Relaxed structures from a DFT study of interstitial P in NbO2 (I41/a)

They can include metastable forms and reference structures, such as a clean host or a free molecule. Learned potentials proposed many of the starting structures, and made any amorphous part.

A periodic cell (Nb32O64P, charge -3), relaxed in r2SCAN:
97
Lattice="-6.8629 -6.8629 -2.9952 -6.8629 6.8629 -2.9952 0 0 -11.981" pbc="T T T"
O -11.634 0.22 -16.299
O -10.634 -1.763 -14.957
O -7.03 1.627 -14.98
O -10.09 1.809 -14.864
Nb -8.721 -1.715 -14.768
P -7.09 6.415 -13.911
Nb -5.163 -1.577 -13.646
Nb -8.528 1.848 -13.625
Nb -5.154 5.019 -13.601
O -11.949 0.35 -13.465
O -5.118 3.017 -13.504
O -5.165 -3.593 -13.429
O -8.553 -3.258 -13.421
O -8.598 -0.165 -13.394
O -5.109 0.356 -13.44
O -8.644 3.787 -13.413
Nb -11.997 -1.58 -13.29
Nb -5.242 -5.112 -12.113
Nb -8.441 -1.703 -12.083
Nb -1.885 -1.745 -12.093
O -3.866 -1.843 -12.023
O -6.507 -1.723 -11.967
O -9.935 1.732 -11.978
O -7.174 1.764 -11.986
O -3.192 1.809 -11.998
O -7.196 -5.127 -11.857
O -10.455 -1.726 -11.87
Nb -11.858 1.706 -11.789
Nb -5.232 1.74 -11.816
O -6.409 5 -11.849
O -8.508 3.784 -10.731
O -5.22 0.171 -10.558
Nb -1.637 1.521 -10.575
O -2.578 -0.296 -10.488
O -12.092 0.144 -10.454
O -5.015 3.236 -10.453
O -5.171 -3.791 -10.442
O -8.598 -3.121 -10.444
O -8.541 -0.264 -10.436
Nb -8.577 -5.058 -10.304
Nb -5.12 -1.844 -10.321
Nb -8.563 1.755 -10.304
O -6.7 -1.756 -9.068
Nb -1.573 -1.486 -9.13
Nb -5.001 1.667 -9.148
O -7.027 -5.212 -9.026
O -10.657 -1.661 -8.997
O -10.186 1.652 -8.963
Nb -8.72 4.797 -9.047
O -6.689 5.088 -8.986
O -3.651 -1.829 -8.91
O -3.049 1.703 -8.909
O -6.973 1.779 -8.926
Nb -8.725 -1.701 -8.817
Nb -5.2 -1.609 -7.651
Nb -8.603 1.86 -7.702
Nb -5.148 4.972 -7.623
O -8.573 -3.283 -7.484
O -1.694 -0.38 -7.493
O -8.558 -0.156 -7.485
O -12.114 0.331 -7.473
O -5.254 -3.628 -7.42
O -5.162 0.312 -7.447
O -5.117 3.051 -7.445
Nb -12.077 -1.612 -7.314
O -8.597 3.826 -7.329
Nb -8.478 -1.711 -6.161
Nb -5.288 -5.182 -6.133
O -7.273 -5.193 -5.959
O -10.529 -1.772 -6.002
O -3.764 -1.776 -6.031
O -3.246 1.597 -6.027
O -10.001 1.736 -6.048
O -7.238 1.752 -6.003
O -6.523 5.132 -6.003
O -6.543 -1.719 -5.94
Nb -11.921 1.696 -5.785
Nb -5.312 1.685 -5.831
Nb -8.452 5.183 -5.773
O -1.699 -0.424 -4.559
Nb -1.709 1.509 -4.645
O -4.922 3.203 -4.582
O -8.705 3.606 -4.597
O -5.096 -3.79 -4.543
O -8.685 -3.035 -4.518
O -8.663 -0.328 -4.509
O -5.116 0.155 -4.549
Nb -8.574 -4.964 -4.338
Nb -5.155 -1.879 -4.336
Nb -8.615 1.611 -4.331
Nb -4.996 1.72 -3.159
O -6.634 4.445 -3.184
O -7.035 -4.807 -3.131
O -6.715 -1.705 -3.068
O -3.622 -1.661 -3.037
O -3.053 1.657 -3.002
O -1.823 -0.166 -1.481

A periodic cell (Nb32O64P, charge -1), relaxed in r2SCAN:
97
Lattice="-6.8629 -6.8629 -2.9952 -6.8629 6.8629 -2.9952 0 0 -11.981" pbc="T T T"
Nb -11.994 -1.624 -16.69
O -11.974 0.339 -16.274
O -10.605 -1.822 -15.059
O -9.992 1.828 -15.081
O -7.029 -5.253 -14.957
Nb -8.688 -1.75 -14.817
O -7.132 1.744 -14.739
O -5.169 -3.87 -13.574
Nb -5.133 -1.946 -13.602
O -5.16 0.143 -13.552
O -8.503 -0.174 -13.523
O -11.257 0.289 -13.486
Nb -8.74 1.861 -13.548
O -5.141 3.148 -13.543
O -8.614 3.801 -13.499
O -8.698 -3.261 -13.424
P -13.075 0.112 -13.405
Nb -5.308 1.652 -12.292
Nb -8.435 -1.694 -12.171
Nb -1.839 -1.671 -12.163
Nb -11.957 1.764 -12.068
O -6.501 4.97 -12.084
O -7.301 -4.916 -12.012
O -6.47 -1.732 -11.953
O -3.797 -1.692 -11.96
O -7.22 1.699 -11.977
O -3.288 1.675 -11.946
O -9.907 1.781 -11.917
Nb -8.402 5.136 -11.856
Nb -5.263 -5.108 -11.8
O -10.368 -1.681 -11.841
O -5.199 2.986 -10.716
Nb -1.717 1.593 -10.631
O -8.587 3.601 -10.574
O -5.092 -3.574 -10.486
O -8.508 -0.331 -10.524
O -12.099 0.254 -10.55
O -5.167 0.437 -10.514
O -8.567 -2.995 -10.41
O -1.738 -0.347 -10.431
Nb -8.644 -4.874 -10.316
Nb -5.139 -1.499 -10.313
Nb -8.576 1.587 -10.319
Nb -5.007 4.934 -10.316
O -6.66 -1.657 -8.994
O -10.628 -1.63 -9.007
O -3.593 -1.611 -9.013
O -10.171 1.697 -9.021
O -7.029 1.777 -8.955
Nb -5.036 2.056 -8.99
O -3.115 1.668 -8.921
O -6.719 4.818 -8.881
O -7.16 -4.915 -8.839
Nb -8.704 -1.613 -8.807
O -12.042 0.367 -7.751
Nb -8.638 1.838 -7.694
Nb -5.119 5.005 -7.677
Nb -5.111 -1.504 -7.605
O -5.128 -3.582 -7.524
O -8.677 -3.199 -7.506
O -5.193 0.413 -7.488
O -8.535 -0.139 -7.351
O -1.23 -0.123 -7.432
O -8.684 3.755 -7.448
Nb -11.996 -1.59 -7.311
O -5.082 3.053 -7.265
Nb -5.34 -5.1 -6.293
Nb -1.781 -1.768 -6.146
Nb -8.423 -1.732 -6.132
O -7.246 1.772 -6.1
O -7.254 -5.102 -5.99
O -6.461 -1.77 -5.966
O -3.753 -1.72 -5.971
Nb -11.867 1.339 -6.033
O -3.302 1.619 -6.022
O -6.495 5.136 -6.03
O -10.394 -1.694 -5.943
O -9.95 1.63 -5.935
Nb -8.418 5.139 -5.853
Nb -5.322 1.671 -5.721
Nb -1.823 1.595 -4.597
O -5.133 -3.923 -4.514
O -8.528 -3.105 -4.53
O -1.687 -0.352 -4.533
O -5.164 0.069 -4.486
O -5.155 3.247 -4.461
O -8.518 3.62 -4.49
O -8.507 -0.337 -4.45
Nb -8.407 1.588 -4.422
Nb -8.615 -5.023 -4.312
Nb -5.116 -1.96 -4.335
Nb -5.143 1.651 -3.123
O -6.66 -1.848 -3.041
O -3.607 -1.788 -3.021
O -6.738 5.216 -2.955
O -3.155 1.73 -2.948
O -1.729 -0.156 -1.617

A periodic cell (Nb32O64P, charge +1), relaxed in r2SCAN:
97
Lattice="-6.8629 -6.8629 -2.9952 -6.8629 6.8629 -2.9952 0 0 -11.981" pbc="T T T"
O -11.951 0.139 -16.567
O -10.653 -1.663 -14.997
O -10.257 1.593 -14.965
O -7.03 1.817 -14.987
Nb -8.887 4.571 -14.995
O -7.32 -4.143 -14.914
Nb -8.694 -1.696 -14.791
Nb -5.201 -1.571 -13.657
Nb -8.638 1.831 -13.723
Nb -5.061 4.98 -13.707
Nb -8.513 -5.11 -13.522
O -5.179 -3.691 -13.484
O -8.64 -0.152 -13.489
O -5.146 0.347 -13.468
O -8.855 -3.145 -13.365
Nb -12.084 -1.567 -13.413
O -12.106 0.4 -13.419
O -5.119 3.026 -13.275
O -8.462 3.757 -13.278
Nb -5.328 -5.236 -12.257
Nb -8.433 -1.632 -12.13
O -7.218 1.62 -12.143
O -6.457 5.225 -12.109
O -3.823 -1.854 -12.02
O -6.519 -1.742 -11.965
O -10.536 -1.547 -11.977
P -0.605 0.025 -12.004
O -3.154 1.73 -11.955
O -7.287 -5.163 -11.887
O -9.907 1.77 -11.918
Nb -5.241 1.659 -11.72
Nb -8.388 5.158 -11.721
O -5.175 -3.866 -10.712
O -1.599 -0.475 -10.733
O -8.662 -3.021 -10.632
Nb -11.942 -1.578 -10.601
O -5.111 0.069 -10.471
O -12.001 0.388 -10.457
Nb -8.269 1.545 -10.462
O -5.198 3.297 -10.459
O -8.453 3.589 -10.453
O -8.536 -0.372 -10.383
Nb -8.666 -4.978 -10.286
Nb -5.121 -1.912 -10.27
O -3.469 -1.73 -9.071
Nb -5.172 1.677 -9.123
Nb -4.994 -4.896 -9.009
O -6.689 -1.896 -8.97
O -10.615 -1.804 -9.004
O -9.946 1.644 -8.966
O -3.145 1.648 -8.993
O -7.027 -4.994 -8.934
Nb -8.658 -1.99 -8.89
O -6.65 5.205 -8.782
O -7.229 1.666 -8.74
Nb -8.642 -5.006 -7.687
Nb -5.037 -1.894 -7.675
O -5.157 0.143 -7.59
O -8.593 -0.377 -7.507
O -1.674 -0.14 -7.453
O -11.893 0.174 -7.5
O -5.185 3.193 -7.524
O -8.592 3.683 -7.491
Nb -8.836 1.614 -7.401
O -5.046 -3.85 -7.261
O -8.498 -3.091 -7.201
Nb -5.315 1.637 -6.31
Nb -8.434 5.182 -6.274
O -10.384 -1.7 -6.08
Nb -1.757 -1.701 -6.124
O -7.244 -5.21 -6.037
O -6.451 -1.692 -6.042
O -3.715 -1.713 -5.972
O -7.273 1.61 -5.98
O -10.117 1.694 -5.966
O -3.369 1.674 -5.96
O -6.531 5.207 -5.944
Nb -5.303 -5.21 -5.789
Nb -8.401 -1.563 -5.843
O -5.204 3.017 -4.75
O -8.555 3.752 -4.753
O -5.12 -3.689 -4.52
O -8.69 -3.008 -4.521
O -1.748 -0.191 -4.518
O -5.155 0.387 -4.507
Nb -8.488 -5.011 -4.372
Nb -5.094 -1.561 -4.398
O -8.578 -0.237 -4.403
Nb -8.664 1.793 -4.317
Nb -5.089 4.97 -4.339
O -6.672 -1.6 -3.121
Nb -5.573 -5.197 -3.012
Nb -5.041 2.016 -3.028
O -6.759 5.32 -3.028
O -3.594 -1.618 -2.928
O -3.107 1.751 -2.925
O -1.592 -0.435 -1.304

A periodic cell (Nb32O64P, charge -2, atomic moments summing to 0.9 μB), relaxed in r2SCAN:
97
Lattice="-6.8629 -6.8629 -2.9952 -6.8629 6.8629 -2.9952 0 0 -11.981" pbc="T T T"
O -12.054 0.144 -16.4
O -7.01 -5.189 -15.025
O -10.623 -1.674 -14.96
O -10.144 1.784 -15.003
O -7.036 1.805 -15
Nb -8.621 -1.679 -14.804
Nb -8.596 1.873 -13.696
Nb -5.106 4.998 -13.665
O -5.24 -3.606 -13.496
O -8.611 -3.289 -13.47
Nb -5.591 -1.611 -13.514
O -5.259 0.317 -13.514
O -11.945 0.357 -13.52
O -8.634 3.843 -13.454
O -8.639 -0.072 -13.43
O -5.108 3.049 -13.442
Nb -8.608 -1.673 -12.187
Nb -5.311 -5.171 -12.109
O -3.88 -1.731 -12.086
Nb -1.967 -1.709 -12.111
O -3.219 1.584 -12.11
O -7.201 1.823 -12.072
O -6.49 5.038 -12.068
O -7.271 -5.167 -11.97
O -10.672 -1.696 -12.007
O -9.909 1.778 -11.967
O -6.608 -1.697 -11.814
Nb -11.836 1.687 -11.826
Nb -5.231 1.712 -11.83
Nb -8.446 5.161 -11.845
O -8.704 -3.071 -10.559
O -5.083 0.169 -10.617
Nb -1.762 1.607 -10.641
O -4.797 3.165 -10.608
O -8.886 3.747 -10.575
O -5.077 -3.785 -10.537
O -1.668 -0.378 -10.501
O -8.686 -0.329 -10.517
Nb -8.634 -4.991 -10.369
O -11.786 0.181 -10.408
Nb -8.372 1.682 -10.387
Nb -5.321 5.199 -10.382
Nb -5.17 -1.86 -10.301
O -6.995 -4.984 -9.147
O -3.613 -1.619 -9.061
Nb -11.984 1.697 -9.131
O -6.713 -1.869 -9.003
O -10.686 -1.818 -8.99
Nb -5.202 1.598 -9.048
O -3.135 1.6 -9.038
O -9.918 1.714 -8.984
P -6.81 3.442 -9.009
Nb -8.377 5.244 -9.03
Nb -8.759 -1.679 -8.884
O -7.123 0.827 -8.938
O -6.546 6.069 -8.879
Nb -8.425 -5.238 -7.675
Nb -5.13 -1.621 -7.687
O -1.782 -0.212 -7.563
Nb -8.415 1.872 -7.628
Nb -5.299 4.981 -7.567
O -11.937 0.326 -7.509
O -5.047 -3.609 -7.407
O -8.559 -3.257 -7.437
O -8.703 -0.198 -7.444
O -5.086 0.313 -7.368
O -4.86 2.984 -7.381
O -8.891 3.871 -7.404
Nb -12.038 -1.601 -7.308
Nb -8.428 -1.713 -6.17
O -9.921 1.742 -6.053
O -7.097 -5.189 -5.969
O -10.446 -1.765 -5.998
O -6.453 -1.713 -5.968
O -3.685 -1.629 -6.026
O -7.178 1.748 -5.983
O -6.61 5.133 -5.962
O -3.171 1.635 -5.907
Nb -11.842 1.676 -5.809
Nb -5.204 1.704 -5.815
Nb -4.93 -1.868 -4.574
O -8.582 -0.332 -4.551
O -8.594 -3.078 -4.521
O -5.164 3.238 -4.535
O -8.6 3.624 -4.545
Nb -8.51 -4.999 -4.359
O -5.084 -3.795 -4.449
O -1.788 -0.311 -4.381
O -5.162 0.183 -4.434
Nb -8.59 1.589 -4.346
O -6.585 -1.744 -3.249
Nb -4.949 1.716 -3.119
O -3.038 1.74 -3.023
O -6.704 5.093 -2.98
O -3.881 -1.665 -2.916
Nb -1.762 -1.714 -2.834
O -1.735 -0.193 -1.52

A periodic cell (Nb32O64P, atomic moments summing to 0.9 μB), relaxed in r2SCAN:
97
Lattice="-6.8629 -6.8629 -2.9952 -6.8629 6.8629 -2.9952 0 0 -11.981" pbc="T T T"
Nb -11.99 -1.628 -16.685
O -11.965 0.339 -16.266
O -10.603 -1.816 -15.051
O -9.93 1.809 -15.077
O -7.03 -5.259 -14.964
Nb -8.682 -1.75 -14.829
O -7.219 1.742 -14.725
O -5.161 -3.876 -13.56
Nb -5.123 -1.943 -13.601
O -5.157 0.145 -13.561
O -5.142 3.141 -13.554
O -8.52 -0.175 -13.534
O -11.269 0.32 -13.456
Nb -8.839 1.851 -13.484
O -8.624 3.786 -13.5
O -8.685 -3.26 -13.43
P -13.095 0.109 -13.413
Nb -5.323 1.651 -12.301
Nb -8.43 -1.689 -12.179
Nb -1.833 -1.679 -12.16
O -6.504 4.965 -12.09
O -7.304 -4.913 -12.013
O -6.467 -1.733 -11.953
O -3.795 -1.697 -11.956
O -7.24 1.695 -11.998
O -3.293 1.678 -11.955
O -9.959 1.805 -11.88
Nb -8.404 5.126 -11.863
Nb -5.242 -5.113 -11.8
O -10.368 -1.69 -11.85
Nb -1.722 1.59 -10.654
O -5.208 2.988 -10.724
O -8.583 3.597 -10.581
O -5.097 -3.586 -10.481
O -8.517 -0.326 -10.544
O -12.106 0.26 -10.542
O -5.164 0.443 -10.517
Nb -8.635 -4.86 -10.413
O -8.556 -2.989 -10.41
O -1.739 -0.346 -10.428
Nb -5.136 -1.493 -10.317
Nb -8.575 1.589 -10.315
Nb -5.01 4.93 -10.317
Nb -5.176 -5.097 -9.048
O -10.623 -1.608 -9.012
O -6.657 -1.643 -9
O -3.597 -1.63 -9.017
O -10.172 1.699 -9.022
O -7.024 1.774 -8.958
Nb -5.056 2.059 -8.997
O -3.112 1.677 -8.933
O -6.717 4.821 -8.879
O -7.259 -4.917 -8.82
Nb -8.7 -1.593 -8.813
O -12.046 0.37 -7.735
Nb -8.633 1.832 -7.703
Nb -5.113 5.003 -7.674
Nb -5.109 -1.499 -7.605
O -5.178 -3.581 -7.514
O -8.691 -3.186 -7.534
O -5.156 0.422 -7.48
O -1.235 -0.126 -7.439
O -8.677 3.749 -7.45
Nb -11.99 -1.592 -7.31
O -8.523 -0.139 -7.339
O -5.037 3.052 -7.266
Nb -5.308 -5.095 -6.27
O -7.214 1.784 -6.153
Nb -1.779 -1.779 -6.143
Nb -8.423 -1.736 -6.131
O -7.26 -5.118 -5.997
O -6.46 -1.761 -5.963
O -3.75 -1.743 -5.98
Nb -11.847 1.349 -6.021
O -3.201 1.63 -5.981
O -6.494 5.132 -6.035
O -10.389 -1.684 -5.934
O -9.925 1.622 -5.931
Nb -8.417 5.128 -5.848
Nb -5.288 1.673 -5.716
O -5.131 -3.925 -4.505
O -8.525 -3.111 -4.538
O -1.695 -0.346 -4.547
O -5.118 0.06 -4.489
Nb -8.292 1.59 -4.481
Nb -1.84 1.589 -4.472
O -5.128 3.257 -4.464
O -8.513 3.608 -4.479
O -8.487 -0.326 -4.444
Nb -8.618 -5.029 -4.309
Nb -5.111 -1.952 -4.336
Nb -5.244 1.65 -3.133
O -6.652 -1.849 -3.04
O -3.599 -1.8 -3.024
O -3.174 1.734 -2.96
O -6.733 5.212 -2.951
O -1.736 -0.163 -1.618

A periodic cell (Nb32O64P, charge -1), relaxed in r2SCAN:
97
Lattice="-6.8629 -6.8629 -2.9952 -6.8629 6.8629 -2.9952 0 0 -11.981" pbc="T T T"
O -11.95 0.176 -16.413
O -7.053 -5.305 -14.986
O -10.636 -1.776 -14.932
Nb -8.61 -1.75 -14.866
O -10.127 1.809 -14.916
O -7.056 1.776 -14.897
O -5.083 -3.616 -13.573
Nb -8.592 1.885 -13.598
Nb -5.051 4.983 -13.595
O -8.681 -0.189 -13.513
O -12.015 0.309 -13.521
O -5.123 0.329 -13.543
O -8.547 3.805 -13.485
O -8.615 -3.245 -13.383
O -5.166 3.059 -13.384
Nb -5.213 -1.593 -13.314
Nb -1.68 -1.678 -12.178
O -6.512 5.196 -12.168
Nb -5.29 -5.14 -12.14
Nb -8.781 -1.684 -12.15
O -7.207 -5.076 -11.999
O -7.215 1.547 -12.031
O -3.284 1.67 -12.031
O -9.963 1.766 -11.97
O -3.617 -1.761 -11.945
O -10.729 -1.747 -11.944
O -6.734 -1.672 -11.931
Nb -11.911 1.649 -11.795
Nb -5.295 1.638 -11.798
Nb -8.551 5.173 -11.822
Nb -5.146 -1.906 -10.647
Nb -1.739 1.611 -10.649
O -8.269 3.563 -10.634
O -8.603 -3.023 -10.52
O -8.678 -0.317 -10.5
O -1.752 -0.325 -10.473
O -11.942 0.118 -10.473
O -5.206 3.226 -10.515
Nb -5.466 5.248 -10.478
O -5.198 -3.827 -10.425
O -5.091 0.128 -10.394
Nb -8.606 -4.996 -10.34
Nb -8.563 1.652 -10.323
Nb -8.359 5.279 -9.193
O -7.072 -5.24 -9.057
O -6.487 -1.7 -9.062
Nb -5.021 1.682 -9.124
O -3.742 -1.781 -8.987
O -3.101 1.795 -8.995
O -10.175 2.174 -9.024
O -10.476 -1.782 -8.903
Nb -8.395 -1.689 -8.881
O -7.052 1.707 -8.933
O -6.403 5.124 -8.764
O -1.766 -0.069 -7.666
Nb -8.568 1.905 -7.618
O -5.44 -3.709 -7.537
O -8.509 -3.257 -7.484
O -8.631 -0.129 -7.529
O -11.866 0.324 -7.549
O -5.217 0.381 -7.507
O -5.192 3.051 -7.495
Nb -5.114 -1.637 -7.395
O -8.309 3.81 -7.401
Nb -11.95 -1.626 -7.338
Nb -5.075 4.942 -7.2
Nb -8.46 -1.676 -6.236
Nb -5.427 -5.231 -6.133
O -3.304 1.805 -6.066
O -7.304 -5.185 -5.995
P -3.519 -2.776 -6.042
O -9.925 1.729 -6.004
O -7.241 1.666 -5.993
O -10.426 -1.709 -5.932
O -3.656 -0.973 -5.932
Nb -11.883 1.695 -5.854
O -6.542 5.219 -5.925
O -6.576 -1.636 -5.831
Nb -5.301 1.639 -5.823
Nb -1.775 1.602 -4.694
O -8.558 -3.058 -4.582
O -5.202 3.26 -4.623
Nb -5.087 -1.86 -4.541
O -8.584 -0.328 -4.495
O -8.526 3.624 -4.548
O -5.375 -3.894 -4.428
O -1.586 -0.317 -4.445
O -5.27 0.213 -4.376
Nb -8.593 -4.972 -4.309
Nb -8.587 1.588 -4.304
Nb -5.025 1.77 -3.127
O -3.74 -1.699 -2.97
O -3.103 1.754 -2.973
O -6.614 -1.795 -2.911
Nb -1.79 -1.691 -2.867
O -6.587 5.169 -2.898
O -1.728 -0.147 -1.562

A periodic cell (Nb32O64P, charge +1), relaxed in HSE06:
97
Lattice="-6.8629 -6.8629 -2.9952 -6.8629 6.8629 -2.9952 0 0 -11.981" pbc="T T T"
O -11.982 0.172 -16.544
O -10.643 -1.653 -14.991
O -10.233 1.623 -15.016
O -7.006 1.832 -14.989
Nb -8.909 4.566 -14.995
O -7.348 -4.177 -14.923
Nb -8.746 -1.674 -14.791
Nb -5.178 -1.53 -13.663
Nb -8.623 1.833 -13.745
Nb -5.093 4.996 -13.692
Nb -8.506 -5.098 -13.534
O -5.189 -3.756 -13.492
O -8.624 -0.144 -13.5
O -5.122 0.336 -13.466
O -12.072 0.39 -13.453
O -8.785 -3.123 -13.393
Nb -12.04 -1.555 -13.323
O -5.101 3.047 -13.273
O -8.516 3.753 -13.305
Nb -5.315 -5.225 -12.251
Nb -8.425 -1.629 -12.166
O -7.21 1.662 -12.144
O -3.819 -1.898 -12.007
O -6.539 -1.737 -12.005
P -0.638 0.014 -12.003
O -6.51 5.204 -12.048
O -7.273 -5.164 -11.909
O -10.522 -1.581 -11.939
O -9.943 1.784 -11.944
O -3.131 1.754 -11.945
Nb -5.249 1.674 -11.702
Nb -8.413 5.147 -11.733
O -1.62 -0.472 -10.752
O -5.169 -3.868 -10.688
O -8.626 -3.023 -10.659
Nb -11.992 -1.568 -10.627
O -5.112 0.065 -10.466
Nb -8.199 1.542 -10.472
O -5.178 3.305 -10.484
O -8.459 3.615 -10.456
O -8.497 -0.331 -10.428
O -12.013 0.362 -10.418
Nb -8.64 -4.972 -10.284
Nb -5.145 -1.908 -10.237
Nb -5.149 1.686 -9.178
O -3.492 -1.735 -9.055
Nb -4.974 -4.874 -9
O -10.592 -1.794 -8.986
O -3.135 1.669 -9.012
O -7.025 -5.011 -8.949
Nb -8.691 -2.04 -8.946
O -6.708 -1.891 -8.943
O -9.86 1.655 -8.922
O -6.673 5.195 -8.87
O -7.207 1.676 -8.773
Nb -8.633 -4.988 -7.732
Nb -5.076 -1.914 -7.689
O -5.177 0.185 -7.557
O -8.581 -0.405 -7.464
O -11.937 0.203 -7.504
O -5.19 3.158 -7.487
O -8.559 3.735 -7.457
O -1.682 -0.178 -7.447
Nb -8.798 1.574 -7.423
O -5.068 -3.873 -7.253
O -8.546 -3.073 -7.245
Nb -5.287 1.642 -6.306
Nb -8.421 5.168 -6.269
Nb -1.833 -1.709 -6.161
O -7.279 -5.187 -6.041
O -10.407 -1.707 -6.027
O -6.488 -1.721 -6.014
O -3.734 -1.735 -5.957
O -7.218 1.645 -5.979
O -9.971 1.678 -5.997
O -3.357 1.653 -5.983
O -6.553 5.184 -5.936
Nb -5.399 -5.208 -5.772
Nb -8.398 -1.576 -5.848
O -5.143 3.023 -4.713
O -8.579 3.757 -4.734
O -5.158 -3.749 -4.522
O -8.654 -2.986 -4.527
O -1.722 -0.252 -4.5
O -5.158 0.367 -4.523
Nb -8.511 -4.998 -4.353
Nb -5.121 -1.525 -4.354
O -8.538 -0.271 -4.443
Nb -8.605 1.809 -4.297
Nb -5.088 4.978 -4.297
Nb -5.66 -5.215 -3.017
O -6.655 -1.618 -3.046
O -3.604 -1.645 -2.951
Nb -5.031 2.07 -2.997
O -6.771 5.314 -3.021
O -3.132 1.779 -2.95
O -1.61 -0.444 -1.298

A periodic cell (Nb32O64P, charge -1), relaxed in HSE06:
97
Lattice="-6.8629 -6.8629 -2.9952 -6.8629 6.8629 -2.9952 0 0 -11.981" pbc="T T T"
Nb -12.005 -1.62 -16.693
O -12.01 0.332 -16.277
O -7.035 -5.24 -14.955
O -10.59 -1.815 -15.033
O -10.078 1.826 -15.026
O -7.046 1.742 -14.937
Nb -8.711 -1.705 -14.814
Nb -5.154 -1.975 -13.634
Nb -8.594 1.874 -13.644
O -5.186 -3.845 -13.543
O -8.617 -3.223 -13.489
O -8.521 -0.166 -13.492
O -5.178 0.234 -13.522
O -11.298 0.262 -13.484
O -5.158 3.066 -13.501
O -8.617 3.788 -13.488
P -13.029 0.127 -13.361
Nb -8.444 -1.686 -12.18
Nb -1.845 -1.712 -12.185
Nb -5.296 1.627 -12.241
Nb -11.875 1.771 -12.087
O -6.537 4.985 -12.072
O -7.329 -4.959 -12.024
O -6.497 -1.705 -11.969
O -3.786 -1.699 -11.998
O -7.191 1.698 -11.981
O -3.243 1.695 -11.971
O -10.37 -1.717 -11.851
O -9.874 1.769 -11.942
Nb -8.402 5.134 -11.852
Nb -5.279 -5.11 -11.762
O -5.177 2.971 -10.689
Nb -1.71 1.583 -10.63
O -5.138 -3.571 -10.476
O -8.51 -0.322 -10.464
O -1.741 -0.34 -10.472
O -12.066 0.3 -10.502
O -5.148 0.416 -10.523
O -8.568 3.62 -10.548
O -8.568 -3.015 -10.425
Nb -8.63 -4.879 -10.321
Nb -5.142 -1.522 -10.305
Nb -8.589 1.582 -10.338
Nb -5.035 4.906 -10.271
O -10.609 -1.675 -8.976
O -6.643 -1.669 -8.978
O -3.619 -1.629 -8.99
O -10.123 1.694 -9.002
O -7.042 1.776 -8.969
O -3.14 1.752 -8.961
Nb -5.042 2.056 -8.983
O -7.16 -4.926 -8.897
O -6.738 4.849 -8.864
Nb -8.719 -1.665 -8.789
O -12.03 0.364 -7.711
Nb -8.611 1.852 -7.679
Nb -5.129 5.001 -7.682
Nb -5.123 -1.496 -7.625
O -5.127 -3.632 -7.483
O -8.624 -3.214 -7.454
O -5.162 0.392 -7.499
O -8.559 -0.157 -7.413
O -1.367 -0.152 -7.45
O -8.681 3.74 -7.44
Nb -12 -1.587 -7.277
O -5.118 3.057 -7.292
Nb -5.318 -5.095 -6.264
Nb -1.791 -1.752 -6.169
Nb -8.436 -1.71 -6.142
O -7.206 -5.134 -5.997
O -6.487 -1.743 -5.974
O -3.741 -1.719 -5.983
Nb -11.884 1.308 -6.006
O -10.021 1.626 -5.969
O -7.209 1.725 -6.014
O -3.286 1.685 -6.043
O -6.53 5.14 -6
O -10.405 -1.733 -5.944
Nb -8.417 5.154 -5.853
Nb -5.327 1.678 -5.75
Nb -1.785 1.602 -4.665
O -8.579 3.622 -4.569
O -5.148 -3.895 -4.537
O -8.514 -3.113 -4.498
O -8.558 -0.313 -4.491
O -1.701 -0.322 -4.52
O -5.152 0.125 -4.487
O -5.15 3.212 -4.459
Nb -8.575 -5.004 -4.31
Nb -5.131 -1.96 -4.334
Nb -8.563 1.597 -4.305
Nb -4.993 1.661 -3.168
O -6.644 -1.761 -3.041
O -3.655 -1.739 -3.002
O -6.738 5.163 -2.971
O -3.095 1.715 -2.945
O -1.72 -0.183 -1.563
